Computed properties of SnGe3S8 (P1)

This crystal was derived from SiS2 (Pna21) by replacing Si by Sn, then replacing 75% of the Sn by Ge in an ordered pattern.

Method
The geometry is from r2SCAN (our DFT code, 500 eV cutoff). Single-point runs followed with the hybrid HSE06 (VASP). Values from PBEsol (our DFT code) follow a separate relaxation.

Computing times, on virtual CPUs of a shared AMD EPYC server
Method | k-points | One run
r2SCAN (our DFT code) | 4×3×4 | 86 s on 1 CPU
PBEsol (our DFT code) | 4×3×4 | 50 s on 1 CPU
HSE06 (VASP) | 3×2×3 | not given
DD-PBE0 (our DFT code) | 3×2×3 | 78 s on 1 CPU
One run is the wall time to compute the 12-atom cell from scratch, at fixed geometry with those k-points, plus any analysis of its bands, orbitals and charges, which differs between methods. One run of DD-PBE0 (our DFT code) leaves out the run for its permittivity.

The formation energy's elemental references include the S8 molecule.

Structure
Triclinic, P1 (No. 1), with a = 6.045 Å, b = 6.162 Å, c = 8.077 Å, α = 90.0°, β = 89.9°, γ = 89.9°
Sn (0.998, 0.074, 0.875)
Ge (0.495, 0.927, 0.133), (0.503, 0.427, 0.377), (0.003, 0.575, 0.615)
S (0.598, 0.046, 0.887), (0.127, 0.944, 0.139), (0.132, 0.434, 0.381), (0.633, 0.537, 0.620), (0.628, 0.086, 0.359), (0.115, 0.918, 0.615), (0.122, 0.447, 0.855), (0.622, 0.585, 0.146)

Stability
At 0 K, r2SCAN finds no imaginary vibration at the zone centre.

Properties
Property | r2SCAN | HSE06 | PBEsol
Band gap (eV) | 2.52 | 3.21 | 1.89
Formation energy (eV/atom) | −0.405 | n/a | −0.321
Volume per atom (Å³) | 25.07 | n/a | 24.18
Mean static permittivity | 8.5 | n/a | 9.9
Bulk modulus (GPa) | n/a | n/a | 19

In r2SCAN the gap is direct; the valence edge is mainly S p; the conduction edge is mainly S p and Sn s. Local-orbital PBEsol+D3(BJ) in the program SIESTA disagrees on the volume per atom, giving 22.03 Å³.